Relaxed structures from a DFT study of interstitial Cl in CdS (F-43m)

They can include metastable forms and reference structures, such as a clean host or a free molecule. Learned potentials proposed many of the starting structures, and made any amorphous part.

A periodic cell (Cd27ClS27, charge -1), relaxed in r2SCAN:
55
Lattice="-8.8163 0 8.8163 0 8.8163 8.8163 -8.8163 8.8163 0" pbc="T T T"
Cd -0.014 0.023 0.013
Cd -2.947 2.945 0.039
Cd -5.907 5.904 0.046
Cd -2.932 0.054 2.937
Cd -0.039 2.945 2.949
Cd -8.793 5.907 2.94
Cd -5.904 8.804 2.95
Cd -5.894 2.95 2.953
Cd -2.951 5.893 2.952
S -4.426 4.417 4.43
S -7.364 7.359 4.437
S -10.293 10.293 4.435
Cd -5.904 0.046 5.906
Cd -8.805 2.948 5.901
Cd -2.951 2.949 5.895
Cd -11.755 5.922 5.897
Cd -5.901 5.9 5.906
Cd -0.046 5.902 5.907
Cd -8.836 8.829 5.897
Cd -2.95 8.807 5.903
Cd -5.922 11.758 5.922
S -7.367 4.423 7.372
S -10.291 7.361 7.377
S -4.432 7.361 7.37
S -13.23 10.291 7.367
S -7.377 10.274 7.383
S -10.294 13.22 7.365
Cd -5.901 2.944 8.806
Cd -8.836 5.889 8.841
Cd -2.934 5.906 8.795
Cd -11.78 8.827 8.833
Cd -5.894 8.83 8.842
Cd -8.832 11.772 8.836
S -13.223 13.233 10.131
S -10.299 4.419 10.303
S -13.234 7.355 10.304
S -7.37 7.359 10.3
S -16.178 10.291 10.301
S -10.279 10.265 10.287
S -4.429 10.293 10.299
S -7.361 13.222 10.299
S -10.289 16.176 10.294
Cd -11.74 11.751 11.736
Cd -5.891 5.918 11.759
Cd -8.828 8.825 11.785
S -10.301 7.355 13.238
S -13.242 10.137 13.24
S -7.363 10.293 13.236
S -16.342 13.237 13.248
Cl -13.233 13.235 13.235
S -10.13 13.236 13.226
S -13.23 16.355 13.237
S -10.298 10.292 16.179
S -16.182 16.175 16.184
S -13.245 13.239 16.345

A periodic cell (Cd27ClS27, charge +1), relaxed in r2SCAN:
55
Lattice="-8.8163 0 8.8163 0 8.8163 8.8163 -8.8163 8.8163 0" pbc="T T T"
Cd -5.843 5.629 0.239
Cd -2.767 0.022 2.76
Cd -2.944 5.836 2.932
Cd -5.882 8.787 2.954
S -4.388 4.325 4.399
S -7.328 7.287 4.398
S -10.225 10.268 4.357
Cd -5.404 0.631 5.428
Cd -8.828 3.01 5.842
Cd -0.259 5.627 5.841
Cd -8.789 8.79 5.84
Cd -11.682 11.716 5.842
Cd -5.851 5.831 5.856
Cd -11.783 5.922 5.862
Cd -2.968 8.788 5.871
Cd -5.892 11.746 5.878
S -7.32 4.375 7.335
S -10.253 7.314 7.319
S -4.393 7.288 7.336
S -7.334 10.237 7.332
S -13.119 10.325 7.436
S -10.356 13.063 7.465
Cd -8.793 5.854 8.793
Cd -11.73 8.695 8.822
Cd -5.848 8.79 8.785
Cd -14.649 11.823 8.842
Cd -11.788 14.662 8.838
Cd -8.875 0.258 8.863
Cd -8.845 11.575 8.855
S -4.358 10.267 10.219
S -10.168 16.109 10.172
S -10.274 4.396 10.263
S -13.254 7.288 10.297
S -7.316 7.313 10.259
S -10.32 10.153 10.346
S -16.097 10.315 10.302
S -7.45 13.066 10.36
S -13.207 13.22 10.357
Cd -8.774 2.984 11.737
Cd -5.829 11.717 11.687
Cd -8.799 8.692 11.759
Cd -11.753 11.694 11.768
Cd -14.678 14.736 11.784
Cd -8.831 14.663 11.785
S -7.414 10.327 13.141
S -13.088 16.257 13.09
S -10.306 7.286 13.25
S -13.248 10.254 13.239
S -16.165 13.243 13.245
S -10.341 13.224 13.217
Cl -15.154 15.984 15.14
S -10.306 10.316 16.084
S -13.25 13.239 16.15
S -16.628 15.753 16.619
Cd -11.747 11.797 17.574

A periodic cell (Cd27ClS27, atomic moments summing to 0.8 μB), relaxed in r2SCAN:
55
Lattice="-8.8163 0 8.8163 0 8.8163 8.8163 -8.8163 8.8163 0" pbc="T T T"
Cd -2.769 0.142 2.763
Cd -5.827 2.904 2.947
Cd -5.874 8.8 2.934
S -4.386 4.393 4.395
S -7.347 7.313 4.378
S -10.228 10.301 4.39
Cd -5.423 0.311 5.449
Cd -2.948 2.896 5.835
Cd -5.846 5.899 5.849
Cd -8.779 2.976 5.86
Cd -8.793 8.805 5.855
Cd -2.934 8.798 5.869
Cd -5.888 11.758 5.88
Cd -8.922 14.578 5.914
S -7.311 4.417 7.327
S -10.266 7.32 7.318
S -7.333 10.249 7.346
S -4.372 7.312 7.351
S -13.191 10.269 7.374
S -10.371 13.056 7.382
S -8.159 15.619 8.172
Cd -11.747 3.001 8.77
Cd -5.85 2.977 8.798
Cd -8.781 5.895 8.804
Cd -11.742 8.751 8.808
Cd -5.847 8.799 8.802
Cd -8.835 11.677 8.844
Cd -11.747 14.639 8.824
Cd -8.894 0.226 8.873
Cd -5.922 14.604 8.907
S -4.381 10.314 10.221
S -10.266 4.419 10.259
S -13.244 7.308 10.273
S -7.295 7.317 10.294
S -10.297 10.19 10.318
S -16.109 10.315 10.287
S -13.219 13.192 10.318
S -10.283 16.112 10.283
S -7.37 13.063 10.371
Cd -8.795 2.963 11.718
Cd -11.738 5.88 11.738
Cd -8.819 14.642 11.742
Cd -8.784 8.754 11.765
Cd -11.751 11.709 11.758
Cd -14.667 14.692 11.817
S -12.922 16.182 12.942
S -10.269 7.305 13.248
S -13.236 10.255 13.238
S -7.347 10.277 13.205
S -16.189 13.178 13.21
S -10.296 13.187 13.224
Cd -11.772 14.703 14.664
Cl -15.154 15.747 14.984
S -10.304 10.334 16.106
S -13.233 13.23 16.161

A periodic cell (Cd27ClS27, charge +1), relaxed in r2SCAN:
55
Lattice="-8.8163 0 8.8163 0 8.8163 8.8163 -8.8163 8.8163 0" pbc="T T T"
Cd -8.799 8.821 0.042
Cd -2.923 2.947 0.055
Cl -6.376 5.444 1.664
Cd -2.915 0.021 2.927
Cd -2.955 5.853 2.918
Cd -5.904 8.817 2.924
Cd -5.821 2.666 3.168
Cd -9.104 5.953 3.18
S -4.435 4.381 4.394
S -7.366 7.32 4.397
S -10.265 10.29 4.402
Cd -2.921 2.964 5.845
Cd -11.714 5.927 5.909
Cd -5.912 5.851 5.876
Cd -8.785 8.835 5.857
Cd -2.967 8.795 5.906
Cd -14.625 8.854 5.887
Cd -8.844 2.904 5.995
S -4.444 7.314 7.347
S -7.299 10.289 7.313
S -10.287 13.27 7.306
S -7.35 4.395 7.376
S -10.239 7.384 7.364
S -13.176 10.318 7.36
Cd -14.207 6.359 8.263
Cd -8.876 11.704 8.627
Cd -8.793 5.901 8.831
Cd -2.966 5.872 8.813
Cd -5.887 8.807 8.816
Cd -11.6 8.968 8.809
Cd -14.67 11.772 8.83
S -10.269 4.418 10.289
S -7.335 7.352 10.306
S -13.086 7.479 10.257
S -16.15 10.292 10.284
S -4.424 10.272 10.292
S -13.212 13.222 10.309
S -10.296 16.139 10.283
S -10.193 10.366 10.356
S -7.815 12.754 10.752
Cd -8.807 2.949 11.749
Cd -8.835 8.758 11.781
Cd -11.8 11.742 11.784
Cd -14.657 14.729 11.762
S -10.34 7.326 13.223
S -13.238 10.235 13.223
S -16.141 13.237 13.195
S -13.184 16.178 13.24
S -7.437 10.179 13.354
S -10.373 13.131 13.361
Cd -8.804 5.89 14.623
Cd -14.684 11.768 14.626
S -13.159 13.18 16.111
S -16.197 16.221 16.089
S -10.328 10.231 16.227

A periodic cell (Cd27ClS27, charge +1), relaxed in r2SCAN:
55
Lattice="-8.8163 0 8.8163 0 8.8163 8.8163 -8.8163 8.8163 0" pbc="T T T"
Cd -0.025 0.044 0.039
Cd -2.741 2.704 0.059
Cd -6.493 6.311 0.504
Cd -2.978 0.031 2.947
Cd -0.068 3.004 2.946
Cd -3.022 5.883 2.913
Cd -5.846 2.912 2.976
Cd -8.827 5.926 2.957
Cd -5.942 9.003 3.071
S -4.438 4.415 4.42
S -7.369 7.389 4.424
S -10.325 10.312 4.41
Cd -11.493 5.986 5.564
Cd -8.723 2.898 5.846
Cd -6.072 11.738 5.804
Cd -2.992 2.941 5.892
Cd -5.906 5.903 5.876
Cd -0.123 5.877 5.873
Cd -14.686 8.777 5.926
Cd -2.953 8.777 5.853
Cd -8.842 8.877 5.886
S -7.359 4.409 7.336
S -10.297 7.359 7.311
S -4.425 7.35 7.342
S -13.267 10.283 7.362
S -7.38 10.311 7.385
S -10.348 13.223 7.367
Cl -13.072 5.51 8.242
Cd -5.905 2.966 8.823
Cd -8.848 5.877 8.779
Cd -2.97 5.912 8.834
Cd -11.819 8.793 8.791
Cd -5.905 8.804 8.802
Cd -8.92 11.743 8.818
S -10.342 4.422 10.255
S -7.373 7.325 10.252
S -10.322 10.209 10.269
S -16.211 10.342 10.314
S -4.429 10.281 10.253
S -13.24 13.226 10.287
S -10.303 16.18 10.305
S -13.327 7.49 10.422
S -7.43 13.128 10.363
Cd -5.898 5.894 11.723
Cd -8.816 8.798 11.742
Cd -11.758 11.744 11.687
S -10.172 13.116 13.12
S -10.33 7.328 13.17
S -7.301 10.2 13.206
S -16.226 13.293 13.214
S -13.243 16.147 13.215
S -13.193 10.37 13.295
S -12.761 12.791 15.686
S -10.205 10.198 16.068
S -16.28 16.178 16.137

A periodic cell (Cd27ClS27, atomic moments summing to 0.7 μB), relaxed in r2SCAN:
55
Lattice="-8.8163 0 8.8163 0 8.8163 8.8163 -8.8163 8.8163 0" pbc="T T T"
Cd -2.934 2.929 0.013
Cd -5.886 5.845 0.042
S -7.923 9.707 2.032
Cd -0.018 3.009 3.01
Cd -2.88 5.836 2.966
Cd -5.838 8.531 3.245
S -4.418 4.407 4.403
S -10.283 10.246 4.419
S -7.478 7.167 4.581
Cd -2.829 3.009 5.773
Cd -5.872 5.821 5.926
Cd -2.874 8.786 5.92
Cd -5.892 11.725 5.931
Cd -8.895 8.784 5.952
S -13.113 10.323 7.132
S -4.422 7.343 7.335
S -10.219 13.255 7.297
S -7.432 4.387 7.356
S -10.399 7.352 7.418
S -7.401 10.271 7.37
Cd -5.462 3.367 8.413
Cd -2.81 5.995 8.722
Cd -8.862 5.928 8.823
Cd -5.883 8.833 8.804
Cd -8.871 11.751 8.837
Cd -11.934 8.859 8.874
Cl -14.243 10.42 10.195
S -13.089 13.466 10.246
S -10.259 4.381 10.285
S -7.38 7.378 10.271
S -10.368 10.293 10.285
S -4.41 10.272 10.289
S -7.393 13.207 10.299
S -10.275 16.158 10.311
S -13.225 7.218 10.367
Cd -5.879 5.945 11.707
Cd -8.871 8.851 11.724
Cd -11.944 11.712 11.726
Cd -5.882 11.766 11.736
Cd -8.902 14.63 11.785
Cd -11.765 17.624 11.76
S -10.243 7.324 13.237
S -7.375 10.294 13.188
S -16.08 13.215 13.2
S -10.402 13.159 13.217
S -13.229 16.152 13.229
S -13.225 10.208 13.373
Cd -5.874 8.863 14.629
Cd -8.863 11.752 14.635
Cd -17.527 14.709 14.661
Cd -11.786 14.683 14.716
S -10.258 10.285 16.181
S -13.239 13.196 16.197
S -16.081 16.169 16.151
Cd -8.821 8.749 17.538

A periodic cell (Cd27ClS27, atomic moments summing to 0.7 μB), relaxed in r2SCAN:
55
Lattice="-8.8163 0 8.8163 0 8.8163 8.8163 -8.8163 8.8163 0" pbc="T T T"
Cd -2.944 0.017 2.946
Cd -5.826 2.931 2.943
Cd -2.704 5.625 2.949
Cd -8.815 5.954 2.955
Cl -4.97 7.13 3.037
Cd -8.764 11.714 2.959
Cd -6.334 9.196 3.364
S -4.327 4.293 4.443
S -10.308 10.32 4.412
S -7.627 7.41 4.638
Cd -5.854 5.918 5.725
Cd -11.713 5.851 5.865
Cd -14.67 8.807 5.88
Cd -5.937 11.801 5.919
Cd -8.807 14.713 5.913
Cd -11.729 11.749 5.964
Cd -8.958 8.985 6.052
S -7.283 4.401 7.257
S -10.253 7.308 7.345
S -4.433 7.347 7.29
S -13.23 10.281 7.37
S -7.371 10.358 7.441
S -10.259 13.232 7.399
Cd -5.869 2.993 8.795
Cd -8.757 5.836 8.762
Cd -2.965 5.925 8.781
Cd -5.874 8.814 8.793
Cd -0.027 8.79 8.783
Cd -11.63 8.991 8.78
Cd -8.786 11.864 8.938
S -12.465 6.789 9.542
S -10.132 4.22 10.179
S -16.162 10.269 10.212
S -7.337 7.326 10.259
S -4.393 10.264 10.258
S -13.23 13.259 10.269
S -10.306 16.17 10.277
S -10.246 10.339 10.357
S -7.275 13.301 10.359
Cd -5.876 5.906 11.766
Cd -8.782 8.795 11.754
Cd -11.783 11.827 11.76
S -10.245 7.293 13.194
S -7.303 10.251 13.208
S -16.177 13.236 13.224
S -10.239 13.208 13.202
S -13.195 16.146 13.236
S -13.239 10.393 13.267
Cd -11.797 8.776 14.579
Cd -8.785 11.733 14.672
S -10.268 10.198 16.061
S -13.171 13.132 16.095
S -16.122 16.143 16.184
Cd -11.717 11.674 17.557
Cd -14.655 14.633 17.573

A periodic cell (Cd64ClS64, charge -1), relaxed in r2SCAN:
129
Lattice="-11.755 0 11.755 0 11.755 11.755 -11.755 11.755 0" pbc="T T T"
Cd -5.859 5.862 0.043
Cd -8.838 8.84 0.048
Cd -2.938 0.003 2.938
Cd -5.867 2.941 2.931
Cd -11.756 8.827 2.933
S -4.405 4.408 4.405
S -7.346 7.345 4.405
S -10.285 10.286 4.407
S -13.221 13.226 4.398
Cd -5.85 0.055 5.852
Cd -2.931 2.941 5.867
Cd -5.876 5.878 5.876
Cd -0.044 5.861 5.859
Cd -14.64 8.841 5.852
Cd -8.816 8.819 5.876
Cd -11.756 11.762 5.868
Cd -8.835 14.649 5.859
S -7.345 4.405 7.346
S -10.286 7.345 7.346
S -4.405 7.345 7.347
S -13.201 10.308 7.35
S -7.346 10.286 7.347
S -16.136 13.246 7.35
S -10.306 13.204 7.352
S -13.241 16.141 7.352
Cd -8.836 0.051 8.836
Cd -11.758 2.939 8.823
Cd -14.647 5.861 8.832
Cd -8.816 5.878 8.816
Cd -17.616 8.84 8.824
Cd -11.761 8.819 8.816
Cd -5.876 8.818 8.816
Cd -0.049 8.839 8.837
Cd -14.69 11.759 8.813
Cd -8.817 11.763 8.818
Cd -17.63 14.688 8.816
Cd -11.757 14.692 8.815
Cd -5.86 14.651 8.833
Cd -14.686 17.632 8.817
Cd -8.837 17.623 8.835
S -10.286 4.407 10.286
S -7.345 7.345 10.288
S -13.204 7.351 10.306
S -16.148 10.298 10.297
S -10.283 10.282 10.285
S -4.406 10.286 10.285
S -19.096 13.244 10.307
S -13.223 13.221 10.292
S -7.351 13.204 10.306
S -10.3 16.146 10.301
S -16.163 16.161 10.284
S -13.243 19.096 10.308
Cd -14.697 2.948 11.748
Cd -11.751 0.002 11.75
Cd -8.823 2.938 11.757
Cd -11.758 5.873 11.757
Cd -14.691 8.816 11.756
Cd -8.815 8.819 11.762
Cd -2.933 8.828 11.756
Cd -17.634 11.757 11.755
Cd -11.752 11.753 11.754
Cd -5.868 11.763 11.755
Cd -14.695 14.695 11.753
Cd -8.815 14.692 11.758
Cd -17.629 17.632 11.761
Cd -11.757 17.635 11.757
S -13.223 4.399 13.223
S -16.141 7.351 13.243
S -10.305 7.35 13.204
S -19.097 10.307 13.244
S -13.223 10.289 13.225
S -7.348 10.308 13.202
S -22.049 13.225 13.224
S -16.156 13.22 13.223
S -10.29 13.22 13.225
S -4.397 13.226 13.221
S -19.095 16.14 13.204
S -7.351 16.142 13.242
S -13.222 16.153 13.224
S -16.136 19.096 13.201
S -10.307 19.096 13.244
S -13.222 22.05 13.222
Cd -8.833 5.86 14.646
Cd -5.85 8.84 14.641
Cd -11.75 2.947 14.696
Cd -14.689 5.874 14.688
Cd -17.631 8.819 14.686
Cd -11.755 8.816 14.692
Cd -20.578 11.762 14.69
Cd -14.694 11.753 14.695
Cd -8.811 11.758 14.691
Cd -17.634 14.69 14.689
Cd -11.752 14.695 14.695
Cd -14.688 17.635 14.689
Cd -8.817 17.633 14.686
S -19.093 19.102 15.96
S -13.242 7.35 16.142
S -19.097 13.204 16.142
S -7.348 13.246 16.138
S -16.144 16.143 16.145
S -13.2 19.096 16.138
S -16.164 10.282 16.165
S -10.295 10.297 16.15
S -13.222 13.22 16.157
S -22.044 16.158 16.158
S -10.283 16.162 16.164
S -16.152 22.048 16.153
Cd -14.686 8.819 17.631
Cd -8.822 8.839 17.616
Cd -17.631 11.764 17.63
Cd -11.754 11.757 17.634
Cd -14.689 14.691 17.634
Cd -8.815 14.688 17.63
Cd -17.61 17.62 17.607
Cd -11.76 17.632 17.63
S -13.244 10.307 19.098
S -16.142 13.204 19.097
S -10.306 13.244 19.097
S -19.101 15.969 19.1
S -13.203 16.141 19.096
S -22.236 19.104 19.105
Cl -19.098 19.103 19.099
S -15.961 19.103 19.093
S -19.097 22.246 19.099
Cd -14.691 11.762 20.578
S -13.224 13.226 22.049
S -16.158 16.16 22.043
S -22.046 22.047 22.046
S -19.105 19.105 22.236

A periodic cell (Cd64ClS64, charge +1), relaxed in r2SCAN:
129
Lattice="-11.755 0 11.755 0 11.755 11.755 -11.755 11.755 0" pbc="T T T"
Cd -0.098 0.197 0.096
Cd -8.74 8.552 0.295
Cd -5.822 2.948 2.889
Cd -8.818 11.76 2.949
Cd -8.766 5.797 2.997
Cd -11.767 8.8 2.979
S -4.381 4.419 4.381
S -7.338 7.355 4.392
S -10.283 10.284 4.401
S -13.188 13.22 4.361
Cd -5.728 0.069 5.727
Cd -2.891 2.948 5.821
Cd -8.783 3.037 5.774
Cd -5.848 5.9 5.846
Cd -11.771 5.902 5.879
Cd -14.704 8.816 5.895
Cd -8.808 8.821 5.87
Cd -11.749 11.761 5.87
Cd -5.884 11.764 5.883
Cd -8.812 14.697 5.888
S -7.319 4.426 7.319
S -10.281 7.353 7.331
S -4.394 7.355 7.337
S -13.219 10.291 7.333
S -7.346 10.284 7.344
S -10.287 13.224 7.345
S -16.124 13.26 7.317
S -13.204 16.16 7.321
Cd -8.302 0.607 8.302
Cd -0.298 8.548 8.737
Cd -11.741 3.018 8.799
Cd -5.775 3.035 8.783
Cd -3.002 5.795 8.764
Cd -14.696 5.912 8.799
Cd -8.785 5.907 8.785
Cd -11.744 8.829 8.803
Cd -5.872 8.821 8.807
Cd -17.648 8.855 8.829
Cd -14.678 11.771 8.793
Cd -8.812 11.761 8.81
Cd -2.95 11.759 8.817
Cd -11.756 14.693 8.814
Cd -5.889 14.697 8.811
Cd -8.827 17.642 8.83
S -10.265 4.454 10.264
S -13.219 7.363 10.269
S -7.331 7.352 10.282
S -16.146 10.299 10.267
S -10.276 10.286 10.276
S -4.403 10.284 10.282
S -13.221 13.221 10.285
S -7.346 13.224 10.286
S -19.003 13.341 10.302
S -16.147 16.164 10.341
S -10.287 16.156 10.286
S -13.363 18.945 10.358
Cd -14.688 2.985 11.724
Cd -8.801 3.018 11.739
Cd -17.606 5.881 11.737
Cd -11.745 5.911 11.743
Cd -14.683 8.829 11.745
Cd -8.805 8.829 11.745
Cd -17.63 11.734 11.728
Cd -11.745 11.75 11.745
Cd -5.872 11.761 11.748
Cd -5.88 5.901 11.771
Cd -2.983 8.799 11.766
Cd -14.698 14.639 11.783
Cd -8.815 14.693 11.754
Cd -11.784 17.555 11.78
S -13.203 4.423 13.201
S -16.155 7.36 13.211
S -10.271 7.362 13.219
S -19.114 10.289 13.216
S -13.222 10.294 13.221
S -7.334 10.29 13.219
S -16.192 13.194 13.236
S -10.284 13.221 13.22
S -4.362 13.221 13.185
S -21.989 13.272 13.217
S -19.089 16.183 13.243
S -7.321 16.16 13.201
S -13.189 21.997 13.186
S -13.259 16.109 13.259
S -16.177 19.095 13.259
S -10.361 18.945 13.358
Cd -2.889 11.752 14.64
Cd -11.729 2.983 14.685
Cd -14.672 5.898 14.672
Cd -8.802 5.911 14.696
Cd -17.613 8.831 14.687
Cd -11.748 8.828 14.682
Cd -5.898 8.815 14.704
Cd -14.696 11.748 14.696
Cd -8.794 11.77 14.679
Cd -11.781 14.639 14.697
Cd -17.636 14.693 14.702
Cd -14.703 17.614 14.703
S -10.269 10.299 16.145
S -7.317 13.26 16.123
S -10.341 16.166 16.145
S -16.094 22.026 16.093
S -13.21 7.358 16.157
S -16.169 10.29 16.17
S -19.105 13.225 16.169
S -13.236 13.195 16.192
S -22.014 16.174 16.159
S -16.176 16.156 16.176
S -19.113 19.122 16.194
S -13.258 19.096 16.176
Cd -11.736 5.878 17.607
Cd -14.687 8.83 17.614
Cd -8.834 8.855 17.646
Cd -11.728 11.735 17.629
Cd -14.703 14.693 17.635
Cd -17.638 17.632 17.636
S -10.301 13.343 19.001
S -18.962 22.106 18.959
S -13.215 10.288 19.114
S -16.169 13.225 19.105
S -19.112 16.176 19.112
S -13.243 16.184 19.087
S -22.057 19.111 19.111
S -16.195 19.123 19.11
Cl -21.083 21.901 21.077
S -13.219 13.272 21.987
S -16.161 16.177 22.011
S -19.109 19.113 22.058
S -22.532 21.573 22.53

A periodic cell (Cd64ClS64, atomic moments summing to 0.7 μB), relaxed in r2SCAN:
129
Lattice="-11.755 0 11.755 0 11.755 11.755 -11.755 11.755 0" pbc="T T T"
Cd -0.142 0.232 0.129
Cd -2.954 0.047 2.947
Cd -5.859 2.98 2.897
Cd -5.892 8.825 2.938
Cd -8.831 11.747 2.943
Cd -8.782 5.798 3.005
S -4.401 4.423 4.394
S -7.343 7.343 4.415
S -10.301 10.267 4.392
S -13.213 13.234 4.408
Cd -5.668 0.127 5.659
Cd -8.801 2.974 5.84
Cd -2.912 2.972 5.853
Cd -5.871 5.884 5.871
Cd -0.014 5.863 5.855
Cd -8.823 8.819 5.871
Cd -2.938 8.824 5.891
Cd -11.756 11.742 5.87
Cd -5.885 11.755 5.883
Cd -8.818 14.693 5.891
S -7.34 4.41 7.343
S -10.289 7.347 7.343
S -4.414 7.342 7.344
S -13.23 10.279 7.343
S -7.35 10.275 7.349
S -10.292 13.209 7.346
S -16.124 13.264 7.333
S -13.217 16.151 7.342
Cd -8.357 0.332 8.375
Cd -11.738 2.98 8.808
Cd -5.846 2.968 8.805
Cd -3.012 5.793 8.785
Cd -8.808 5.895 8.807
Cd -11.758 8.819 8.814
Cd -5.873 8.818 8.821
Cd -2.947 11.745 8.825
Cd -14.696 11.754 8.806
Cd -8.819 11.751 8.816
Cd -11.753 14.688 8.819
Cd -5.892 14.693 8.817
Cd -8.837 17.655 8.825
Cd -11.881 20.441 8.854
S -10.28 4.431 10.284
S -13.227 7.346 10.284
S -7.343 7.346 10.289
S -16.167 10.277 10.269
S -10.287 10.279 10.287
S -4.394 10.266 10.299
S -13.228 13.212 10.283
S -7.347 13.209 10.29
S -19.055 13.261 10.301
S -16.185 16.13 10.325
S -10.29 16.152 10.288
S -13.342 18.935 10.313
S -11.126 21.507 11.135
Cd -8.81 2.98 11.746
Cd -17.639 5.899 11.744
Cd -14.727 2.994 11.757
Cd -11.756 5.896 11.761
Cd -14.692 8.825 11.75
Cd -8.816 8.818 11.757
Cd -17.63 11.713 11.755
Cd -5.874 11.741 11.752
Cd -11.756 11.753 11.756
Cd -14.706 14.655 11.768
Cd -8.822 14.687 11.751
Cd -17.637 17.635 11.767
Cd -11.783 17.578 11.787
Cd -14.679 20.537 11.768
Cd -8.87 20.467 11.866
S -13.233 4.428 13.227
S -10.281 7.347 13.232
S -16.173 7.365 13.218
S -19.138 10.271 13.211
S -13.219 10.28 13.23
S -7.343 10.278 13.229
S -16.182 13.187 13.237
S -10.281 13.211 13.229
S -4.411 13.238 13.204
S -19.1 16.162 13.241
S -7.343 16.164 13.2
S -16.174 19.08 13.241
S -22.019 13.288 13.256
S -13.254 16.103 13.258
S -10.31 18.94 13.339
S -13.303 22.031 13.299
Cd -11.767 2.983 14.715
Cd -14.699 5.915 14.687
Cd -11.741 8.825 14.706
Cd -14.692 11.743 14.706
Cd -8.809 11.749 14.698
Cd -17.636 14.679 14.701
Cd -11.766 14.652 14.71
Cd -20.566 17.641 14.709
Cd -14.705 17.612 14.705
Cd -17.66 20.54 14.701
Cd -11.768 20.538 14.673
S -7.332 13.268 16.115
S -16.093 21.98 16.088
S -13.229 7.36 16.163
S -16.173 10.277 16.173
S -10.259 10.274 16.182
S -19.116 13.213 16.168
S -13.221 13.183 16.197
S -16.173 16.139 16.178
S -10.321 16.135 16.18
S -22.029 16.161 16.17
S -19.118 19.097 16.195
S -13.239 19.082 16.171
Cd -14.696 14.677 17.638
Cd -17.639 17.621 17.64
Cd -11.766 17.637 17.634
Cd -11.734 11.714 17.653
Cd -14.699 20.545 17.651
Cd -20.56 20.591 17.713
S -18.804 22.088 18.818
S -13.213 10.269 19.138
S -16.17 13.215 19.114
S -10.281 13.272 19.062
S -19.118 16.165 19.118
S -13.235 16.162 19.101
S -22.086 19.061 19.082
S -16.181 19.093 19.114
Cd -14.701 17.638 20.569
Cd -17.678 20.597 20.552
Cl -21.065 21.655 20.9
S -13.264 13.295 22.011
S -16.185 16.178 22.028
S -19.112 19.108 22.059

A periodic cell (Cd27ClS27, charge +1), relaxed in r2SCAN:
55
Lattice="-8.8163 0 8.8163 0 8.8163 8.8163 -8.8163 8.8163 0" pbc="T T T"
Cd -0.009 2.938 2.944
Cd -5.79 2.964 2.947
Cd -8.79 5.92 2.93
Cd -11.74 8.797 2.972
S -4.392 4.482 4.399
S -7.326 7.388 4.379
S -10.298 10.294 4.422
Cd -2.97 2.969 5.832
Cd -8.798 8.851 5.847
Cd -8.851 2.992 5.919
Cd -11.719 5.856 5.87
Cd -5.882 5.932 5.865
Cd -8.818 14.524 6.001
S -13.376 10.38 7.24
S -7.399 4.504 7.33
S -10.273 7.37 7.322
S -4.399 7.392 7.313
S -7.275 10.231 7.339
S -10.356 13.141 7.441
Cd -12.033 8.708 8.483
Cd -8.573 11.84 8.724
Cd -11.731 2.935 8.821
Cd -5.994 2.992 8.787
Cd -2.962 5.953 8.801
Cd -5.868 14.65 8.788
Cd -8.815 17.621 8.813
Cd -8.855 5.929 8.858
Cd -5.811 8.822 8.864
S -10.713 10.803 9.741
S -13.249 7.33 10.228
S -13.349 13.329 10.196
S -10.277 4.406 10.292
S -7.314 7.345 10.298
S -16.185 10.29 10.271
S -4.359 10.283 10.318
S -7.295 13.229 10.334
S -10.285 16.16 10.289
Cl -10.516 9.208 11.065
Cd -11.74 5.912 11.707
Cd -14.683 8.842 11.699
Cd -11.946 12.032 11.791
Cd -14.725 14.673 11.801
Cd -8.327 8.418 12.289
S -13.172 10.289 13.157
S -10.261 13.23 13.186
S -13.227 16.133 13.247
S -7.295 10.386 13.288
S -16.156 13.167 13.265
S -10.261 7.199 13.364
Cd -11.726 8.854 14.676
Cd -14.633 11.703 14.679
Cd -14.721 17.583 14.697
S -13.194 13.193 16.147
S -10.265 10.28 16.163
S -16.182 16.111 16.163

A periodic cell (Cd27ClS27, atomic moments summing to 0.7 μB), relaxed in r2SCAN:
55
Lattice="-8.8163 0 8.8163 0 8.8163 8.8163 -8.8163 8.8163 0" pbc="T T T"
S -8.124 9.552 1.924
Cd -5.959 8.739 2.982
Cd -0.16 2.952 3.061
S -4.416 4.433 4.379
S -7.412 7.272 4.499
S -10.399 10.252 4.531
Cd -2.982 2.995 5.884
Cd -5.87 5.889 5.867
Cd -8.853 8.803 5.924
S -7.368 4.421 7.301
S -4.426 7.432 7.259
S -13.224 10.267 7.325
S -7.365 10.301 7.338
S -10.276 13.261 7.29
S -10.314 7.311 7.391
Cd -5.435 3.387 8.477
Cd -2.797 6.108 8.629
Cd -8.8 5.867 8.839
Cd -11.754 8.833 8.833
Cd -5.883 8.851 8.797
Cd -8.828 11.804 8.78
S -12.923 13.533 10.209
S -10.302 4.4 10.284
S -7.322 7.339 10.268
S -13.268 7.375 10.272
S -10.289 10.321 10.26
S -4.407 10.296 10.273
S -7.375 13.263 10.265
S -10.288 16.209 10.275
Cl -15.257 11.637 10.689
Cd -11.773 5.915 11.715
Cd -8.81 8.839 11.692
Cd -11.804 11.803 11.688
Cd -5.879 11.806 11.699
Cd -14.702 14.625 11.714
Cd -8.864 14.721 11.746
Cd -2.959 8.826 11.756
S -13.29 10.316 13.146
S -10.31 7.396 13.166
S -7.346 10.314 13.161
S -10.328 13.232 13.202
S -13.248 16.137 13.192
S -16.241 13.284 13.271
Cd -11.809 8.893 14.57
Cd -5.871 8.855 14.601
Cd -8.814 11.789 14.612
Cd -8.852 5.963 14.66
Cd -14.74 11.787 14.653
Cd -11.778 14.714 14.687
S -10.354 10.356 16.05
S -13.259 13.229 16.145
S -16.132 16.192 16.089
Cd -8.929 8.793 17.351
Cd -11.78 11.786 17.613
Cd -14.718 14.722 17.606
